Relaxed structures: La2FeAlO6

A uniaxial stress strained La2FeAlO6 along [0001]. Positive strain is tensile. Indices refer to the conventional cell of the ordered crystal (R-3). On the cubic axes of the simpler crystal in which Al and Fe aren't told apart, [0001] is of the type <111>. The atoms and the rest of the lattice relaxed, so that the only stress is the imposed one.

La2FeAlO6 (R-3), spin-polarized, relaxed in PBEsol (VASP):
{"group": "R-3", "cell": {"a": 5.363, "c": 12.996}, "sites": [["Al", "3a", 0, 0, 0], ["Fe", "3b", 0, 0, 0.5], ["La", "6c", 0, 0, 0.2503], ["O", "18f", 0.0025, 0.5412, 0.7495]]}

La2FeAlO6 (R-3), -3% uniaxial strain along [0001], spin-polarized, relaxed in PBEsol (VASP):
{"group": "R-3", "cell": {"a": 5.412, "c": 12.606}, "sites": [["Al", "3a", 0, 0, 0], ["Fe", "3b", 0, 0, 0.5], ["La", "6c", 0, 0, 0.2513], ["O", "18f", 0.0035, 0.5462, 0.75]]}

La2FeAlO6 (R-3), -4.5% uniaxial strain along [0001], spin-polarized, relaxed in PBEsol (VASP):
{"group": "R-3", "cell": {"a": 5.438, "c": 12.411}, "sites": [["Al", "3a", 0, 0, 0], ["Fe", "3b", 0, 0, 0.5], ["La", "6c", 0, 0, 0.2518], ["O", "18f", 0.0041, 0.5489, 0.7502]]}

La2FeAlO6 (R-3), -4.5% uniaxial strain along [0001], other dimensions held, spin-polarized, relaxed in PBEsol (VASP):
{"group": "R-3", "cell": {"a": 5.363, "c": 12.411}, "sites": [["Al", "3a", 0, 0, 0], ["Fe", "3b", 0, 0, 0.5], ["La", "6c", 0, 0, 0.2514], ["O", "18f", 0.0039, 0.5433, 0.7501]]}
